Relaxed structures: MgAl3

In MgAl3, one Mg atom in 8 was replaced by Zn, Ga or Sn. All runs used one cell of 32 atoms, in which the atoms and the lattice relaxed.

Zn substituting for Mg in MgAl3 (Cmmm), 1 in 8, relaxed in PBEsol (VASP):
{"group": "Fmmm", "cell": {"a": 11.634, "b": 11.691, "c": 16.273}, "sites": [["Al", "8c", 0, 0.25, 0.25], ["Al", "8e", 0.25, 0.25, 0], ["Al", "8g", 0.2477, 0, 0.5], ["Al", "8i", 0, 0, 0.2502], ["Al", "32p", 0.124, 0.1224, 0.3769], ["Al", "32p", 0.1248, 0.1256, 0.1247], ["Mg", "4a", 0, 0, 0], ["Mg", "8d", 0.25, 0, 0.25], ["Mg", "8f", 0.25, 0.25, 0.25], ["Mg", "8h", 0, 0.2462, 0.5], ["Zn", "4b", 0, 0, 0.5]]}

Ga substituting for Mg in MgAl3 (Cmmm), 1 in 8, relaxed in PBEsol (VASP):
{"group": "Fmmm", "cell": {"a": 11.643, "b": 11.701, "c": 16.303}, "sites": [["Al", "8d", 0.25, 0, 0.25], ["Al", "8e", 0.25, 0.25, 0], ["Al", "8h", 0, 0.2496, 0.5], ["Al", "8i", 0, 0, 0.2508], ["Al", "32p", 0.1235, 0.1252, 0.3764], ["Al", "32p", 0.1254, 0.1244, 0.125], ["Ga", "4b", 0, 0, 0.5], ["Mg", "4a", 0, 0, 0], ["Mg", "8c", 0, 0.25, 0.25], ["Mg", "8f", 0.25, 0.25, 0.25], ["Mg", "8g", 0.247, 0, 0.5]]}

Sn substituting for Mg in MgAl3 (Cmmm), 1 in 8, relaxed in PBEsol (VASP):
{"group": "Fmmm", "cell": {"a": 11.696, "b": 11.741, "c": 16.454}, "sites": [["Al", "8d", 0.25, 0, 0.25], ["Al", "8e", 0.25, 0.25, 0], ["Al", "8h", 0, 0.2451, 0], ["Al", "8i", 0, 0, 0.2521], ["Al", "32p", 0.1247, 0.1237, 0.1258], ["Al", "32p", 0.1269, 0.1284, 0.374], ["Mg", "4a", 0, 0, 0], ["Mg", "8c", 0, 0.25, 0.25], ["Mg", "8f", 0.25, 0.25, 0.25], ["Mg", "8g", 0.2485, 0, 0], ["Sn", "4b", 0, 0, 0.5]]}
